Relaxed structures: Y

Films of Y with (0001) faces were cut to different thicknesses. Each has the bulk's composition, and bare surfaces. The in-plane lattice was held at the bulk's, and all atoms relaxed.

The (0001) surface of Y (P63/mmc), 11.1 Å film, relaxed in PBEsol (VASP):
4
Lattice="3.5931 0 0 -1.7966 3.1118 0 0 0 21.3543" pbc="T T F"
Y 0 2.075 6.529
Y 1.797 1.037 9.26
Y 0 2.075 12.094
Y 1.797 1.037 14.825

The (0001) surface of Y (P63/mmc), 13.9 Å film, relaxed in PBEsol (VASP):
5
Lattice="3.5931 0 0 -1.7966 3.1118 0 0 0 24.1391" pbc="T T F"
Y 0 2.075 6.53
Y 1.797 1.037 9.25
Y 0 2.075 12.07
Y 1.797 1.037 14.889
Y 0 2.075 17.609

The (0001) surface of Y (P63/mmc), 16.7 Å film, relaxed in PBEsol (VASP):
6
Lattice="3.5931 0 0 -1.7966 3.1118 0 0 0 26.9239" pbc="T T F"
Y 0 2.075 6.524
Y 1.797 1.037 9.251
Y 0 2.075 12.065
Y 1.797 1.037 14.859
Y 0 2.075 17.673
Y 1.797 1.037 20.4
